Relaxed structures: In3Ga3Se5Te

Sheets with different numbers of layers were taken from layered In3Ga3Se5Te, stacked as in the bulk. Each sheet stands free in vacuum, and its atoms and in-plane lattice relaxed.

A sheet of In3Ga3Se5Te (Cm), 1 layer, relaxed in r2SCAN+D3(BJ):
12
Lattice="10.3963 -0.0034 0 -0.7439 3.8652 0 0 0 18.3146" pbc="T T F"
Se 6.712 1.292 6.526
Se 0.096 0.019 6.607
Se 2.893 2.561 6.612
Ga 2.233 0.43 7.707
In 5.206 3.006 7.84
In 8.938 1.72 7.894
In 2.31 0.445 10.323
Ga 8.821 1.698 10.504
Ga 5.213 3.008 10.453
Se 6.636 1.277 11.547
Se 3.115 2.604 11.628
Te 9.583 3.849 11.824

A sheet of In3Ga3Se5Te (Cm), 1 layer, relaxed in PBE+D3(BJ):
12
Lattice="10.4268 -0.0048 0 -0.7466 3.8793 0 0 0 18.3146" pbc="T T F"
Se 6.729 1.295 6.5
Se 0.093 0.018 6.575
Se 2.905 2.571 6.581
Ga 2.241 0.431 7.699
In 5.222 3.016 7.84
In 8.964 1.725 7.887
In 2.314 0.445 10.326
Ga 8.849 1.703 10.507
Ga 5.228 3.018 10.464
Se 6.657 1.281 11.581
Se 3.116 2.611 11.658
Te 9.614 3.862 11.848

A sheet of In3Ga3Se5Te (Cm), 2 layers, relaxed in r2SCAN+D3(BJ):
24
Lattice="10.4041 -0.0029 0 -0.7442 3.8672 0 0 0 26.5219" pbc="T T F"
Se 6.705 1.29 6.45
Se 0.101 0.019 6.533
Se 2.897 2.563 6.54
Ga 2.239 0.431 7.635
In 8.937 1.72 7.806
In 5.208 3.008 7.774
In 2.32 0.446 10.251
Ga 8.814 1.696 10.411
Ga 5.217 3.009 10.39
Se 6.641 1.278 11.48
Se 3.117 2.605 11.563
Te 9.585 3.85 11.716
Se 2.28 0.439 14.811
Se 8.844 1.702 14.916
Se 5.317 3.029 14.88
Ga 7.44 3.437 16.005
In 0.767 2.153 16.119
In 4.511 0.868 16.169
In 7.522 3.453 18.618
Ga 0.773 2.154 18.731
Ga 4.387 0.844 18.78
Se 2.199 0.423 19.819
Se 9.082 1.748 19.912
Te 5.139 2.994 20.11

A sheet of In3Ga3Se5Te (Cm), 2 layers, relaxed in PBE+D3(BJ):
24
Lattice="10.4378 -0.0044 0 -0.7472 3.8826 0 0 0 26.5219" pbc="T T F"
Se 6.725 1.294 6.494
Se 0.1 0.019 6.575
Se 2.911 2.573 6.582
Ga 2.25 0.433 7.7
In 5.227 3.019 7.844
In 8.965 1.725 7.869
In 2.326 0.448 10.326
Ga 8.843 1.702 10.484
Ga 5.234 3.021 10.47
Se 6.664 1.282 11.583
Se 3.121 2.614 11.663
Te 9.618 3.864 11.808
Se 2.286 0.44 14.714
Se 8.873 1.708 14.82
Se 5.333 3.04 14.779
Ga 7.464 3.45 15.932
In 0.769 2.161 16.044
In 4.527 0.871 16.088
In 7.542 3.465 18.555
Ga 4.404 0.848 18.709
Ga 0.775 2.162 18.667
Se 2.208 0.425 19.777
Se 9.105 1.752 19.871
Te 5.155 3.005 20.063
